AgTlSe2 (I41/amd)

This crystal was built from AgInSe2 (P3m1; itself made from CdSe by substitution) by replacing In by Tl, then relaxing it anew from a structure of space group I41/amd.

VASP relaxed the cell in PBEsol, with PBE PAW potentials (Se, Ag, Tl_d), a 450 eV cutoff, Gaussian smearing of 0.1 eV. A copy was also relaxed with the machine-learned potential PET-OMat-S.

Computing times, on virtual CPUs of a shared server
Method | k-points | One run
PBEsol (VASP) | 9×9×9 | 2.4 min on 2 CPUs
PET-OMat-S | n/a | under 1 s on 1 CPU
One run is the wall time to compute the 8-atom cell from scratch, at fixed geometry with those k-points, plus any analysis of its bands, orbitals and charges, which differs between methods.

A machine-learned potential finds that this structure, once disturbed, distorts and gains at least 32 meV per atom. The density of states is a broadened average over interpolated bands, and can be 20% or more from the value at the Fermi level itself.

The crystal is tetragonal (I41/amd). Its primitive cell in fractional coordinates:
a, b, c = 6.935, 6.935, 6.935 Å; α, β, γ = 131.92°, 131.92°, 70.36°
Se 0.7372 0.7372 0
Se 0.4872 0.9872 0.5
Se 0.2628 0.2628 0
Se 0.0128 0.5128 0.5
Ag 0.25 0.75 0.5
Ag 0.5 0.5 0
Tl 0 0 0
Tl 0.75 0.25 0.5

Property | Method and value
Formation energy (eV/atom) | PBEsol gives −0.129, PET-OMat-S gives −0.125
Volume per atom (Å³) | PBEsol gives 22.62, PET-OMat-S gives 24.10
Bulk modulus (GPa) | PET-OMat-S gives 49
Density of states at E_F (states/eV per atom) | PBEsol gives 0.56

It has no band gap in PBEsol, and the states at the Fermi level are mainly Se p and Ag d.

At 0 K, PET-OMat-S finds it unstable, with imaginary vibration in a supercell of 64 atoms (down to 74i cm⁻¹). In PBEsol another structure, of space group I-42d, lies 21 meV/atom lower.